LiFe2Al3O8 (R3m)

The starting structure is that of LiRh3Fe2O8 (R3m), with Rh replaced by Al.

Method
VASP relaxed the atoms and the lattice in PBE+U, with PBE PAW potentials (Li_sv, O, Al, Fe_pv), a 520 eV cutoff, Gaussian smearing of 0.05 eV, U = 5.3 eV on Fe d and 5×5×5 k-points along the computed cell's own vectors. r2SCAN was run once at that geometry, with no U, from the same starting spins. The spins are collinear and spin–orbit coupling is left out, so no moment has an orbital part. An atom's moment is the part within a sphere round it, so the atoms' moments needn't add up to the cell's. In a test, such moments on V to Ni lay typically 0.2 to 0.4 μB from measured ordered moments. In a test, a search of spin orders like the one below ended with antiparallel spins for three in four known antiferromagnets, and with parallel ones for seven in eight ferromagnets.

Computing times, on virtual CPUs of a shared server
Method | k-points | Work | Runs | Total CPU time
PBE+U (VASP) | 5×5×5 | 1 cell of 14 atoms, relaxed | 7 | 81 min
r2SCAN (VASP) | 5×5×5 | 1 cell of 14 atoms, fixed geometry | 1 | 14 min
A total includes any relaxation, mostly from another method's geometry, and further runs for band edges, spin states, other properties or references, whose cells and meshes can differ.

The PBE+U formation energy is against the pure elements, each relaxed by the same method but with no U on Fe. It includes the fitted corrections of Wang et al. (2021) that the Materials Project uses: −0.687 eV for each O and −2.256 eV for each Fe. In a test on known compounds, such values lay typically 0.05 eV per atom from measured enthalpies, and over 0.18 in one case of ten. It doesn't show whether the crystal is stable against other compounds.

Structure
The crystal is trigonal, R3m (No. 160, hexagonal axes), with a = 5.764 Å, c = 14.382 Å. These and the sites are of the conventional cell, and the computed one has 14 atoms.

Element | Site | Position | Spin moment in PBE+U (μB) | Spin moment in r2SCAN (μB)
Li | 3a | 0, 0, 0.7499 | 0.00 | 0.00
O | 3a | 0, 0, 0.6118 | 0.01 | 0.01
O | 9b | 0.0267, 0.5133, 0.1332 | 0.12 | 0.15
O | 3a | 0, 0, 0.1371 | −0.10 | −0.12
O | 9b | 0.3089, 0.1544, 0.2836 | −0.06 | −0.09
Al | 9b | 0.1726, 0.3452, 0.2071 | 0.00 | 0.00
Fe | 3a | 0, 0, 0.3796 | 4.25 | 4.05
Fe | 3a | 0, 0, 0.9998 | −4.27 | −4.05

Results
Property | Method and value
Net spin moment of the 14-atom cell | PBE+U gives 0.00 μB, r2SCAN gives 0.00 μB
Formation energy | PBE+U gives −2.694 eV/atom
Volume | PBE+U gives 9.85 Å³ per atom

In PBE+U the state given has antiparallel spins that cancel, and a gap at the computed k-points. Its spins started with sizes of 5 μB on Fe. The crystal was first relaxed from a start with parallel spins, and two other patterns of signs were then tried at that geometry. The lower lay 60 meV per atom of Fe below the first state, so it was relaxed in its turn and is the one given. The first had parallel spins, with a net moment of 10.00 μB for this cell. An order that wasn't tried may lie lower. The relaxation kept the symmetry of the atoms and their starting spins. Any distortions of under 0.02 Å were then averaged out.